Relaxed structures: Zr2NbMoN4

In Zr2NbMoN4, one Nb atom in 4 was replaced by Ta or Pb. All runs used one cell of 32 atoms, in which the atoms and the lattice relaxed.

Ta substituting for Nb in Zr2NbMoN4 (Pmm2), 1 in 4, relaxed in LDA:
{"group": "Fmm2", "cell": {"a": 10.929, "b": 12.018, "c": 10.417}, "sites": [["Mo", "8b", 0.25, 0.25, 0.1672], ["Mo", "8d", 0.2493, 0, 0.1667], ["N", "8d", 0.1254, 0, 0.9995], ["N", "8d", 0.1265, 0, 0.5014], ["N", "16e", 0.1262, 0.1234, 0.7491], ["N", "16e", 0.1264, 0.25, 0.5016], ["N", "16e", 0.127, 0.125, 0.2483], ["Nb", "4a", 0, 0, 0.3334], ["Nb", "8c", 0, 0.2497, 0.3338], ["Ta", "4a", 0, 0, 0.8338], ["Zr", "8c", 0, 0.125, 0.5841], ["Zr", "8c", 0, 0.1253, 0.0844], ["Zr", "16e", 0.2498, 0.1251, 0.4157]]}

Pb substituting for Nb in Zr2NbMoN4 (Pmm2), 1 in 4, relaxed in LDA:
{"group": "Fmm2", "cell": {"a": 11.008, "b": 12.128, "c": 10.541}, "sites": [["Mo", "8b", 0.25, 0.25, 0.1609], ["Mo", "8d", 0.2454, 0, 0.6693], ["N", "8d", 0.1248, 0, 0.5024], ["N", "8d", 0.1357, 0, 0.0193], ["N", "16e", 0.1255, 0.2494, 0.9983], ["N", "16e", 0.1263, 0.1233, 0.2502], ["N", "16e", 0.1364, 0.1383, 0.7402], ["Nb", "4a", 0, 0, 0.3366], ["Nb", "8c", 0, 0.2472, 0.3322], ["Pb", "4a", 0, 0, 0.8363], ["Zr", "8c", 0, 0.1243, 0.0876], ["Zr", "8c", 0, 0.1279, 0.5836], ["Zr", "16e", 0.2496, 0.1249, 0.4155]]}
